Relaxed structures: SrMoO3

In SrMoO3, a fraction x of the Mo atoms was replaced by W. Every composition used one cell of 10 atoms with 2 of these sites, and the atoms and the lattice relaxed.

SrMoO3 (C2/m), relaxed in r2SCAN (our DFT code):
{"group": "C2/m", "cell": {"a": 7.928, "b": 7.945, "c": 5.614, "beta": 134.92}, "sites": [["Mo", "4f", 0.25, 0.25, 0.5], ["O", "4g", 0, 0.2466, 0], ["O", "4h", 0, 0.2573, 0.5], ["O", "4i", 0.2461, 0, 0.5069], ["Sr", "4i", 0.25, 0, 0]]}

SrMoO3 (C2/m), relaxed in PBEsol (our DFT code):
{"group": "C2/m", "cell": {"a": 7.887, "b": 7.903, "c": 5.584, "beta": 134.91}, "sites": [["Mo", "4f", 0.25, 0.25, 0.5], ["O", "4g", 0, 0.2466, 0], ["O", "4h", 0, 0.2572, 0.5], ["O", "4i", 0.2462, 0, 0.5069], ["Sr", "4i", 0.2499, 0, 0.9999]]}

SrMoO3 (C2/m), relaxed in BEEF-vdW (VASP):
{"group": "C2/m", "cell": {"a": 8.02, "b": 8.036, "c": 5.679, "beta": 134.92}, "sites": [["Mo", "4f", 0.25, 0.25, 0.5], ["O", "4g", 0, 0.2459, 0], ["O", "4h", 0, 0.2411, 0.5], ["O", "4i", 0.237, 0.5, 0.4919], ["Sr", "4i", 0.25, 0, 0.0001]]}

Sr2MoWO6 (P-1), relaxed in r2SCAN (our DFT code):
{"group": "P-1", "cell": {"a": 5.624, "b": 5.624, "c": 5.625, "alpha": 90.13, "beta": 119.91, "gamma": 119.91}, "sites": [["Mo", "1f", 0.5, 0, 0.5], ["O", "2i", 0.0071, 0.2542, 0.758], ["O", "2i", 0.4953, 0.2534, 0.7484], ["O", "2i", 0.4965, 0.7473, 0.7543], ["Sr", "2i", 0.0001, 0.75, 0.7501], ["W", "1e", 0.5, 0.5, 0]]}

SrWO3 (Pm-3m), unstable to distortion according to a learned potential, relaxed in r2SCAN (our DFT code):
{"group": "Pm-3m", "cell": {"a": 3.979}, "sites": [["O", "3c", 0, 0.5, 0.5], ["Sr", "1a", 0, 0, 0], ["W", "1b", 0.5, 0.5, 0.5]]}

SrWO3 (Pm-3m), unstable to distortion according to a learned potential, relaxed in PBEsol (our DFT code):
{"group": "Pm-3m", "cell": {"a": 3.963}, "sites": [["O", "3c", 0, 0.5, 0.5], ["Sr", "1a", 0, 0, 0], ["W", "1b", 0.5, 0.5, 0.5]]}

SrWO3 (Pm-3m), unstable to distortion according to a learned potential, relaxed in BEEF-vdW (VASP):
{"group": "Pm-3m", "cell": {"a": 4.03}, "sites": [["O", "3c", 0, 0.5, 0.5], ["Sr", "1a", 0, 0, 0], ["W", "1b", 0.5, 0.5, 0.5]]}

SrWO3 (Pm-3m), unstable to distortion according to a learned potential, relaxed in HSE06 (our DFT code):
{"group": "Pm-3m", "cell": {"a": 3.967}, "sites": [["O", "3c", 0, 0.5, 0.5], ["Sr", "1a", 0, 0, 0], ["W", "1b", 0.5, 0.5, 0.5]]}
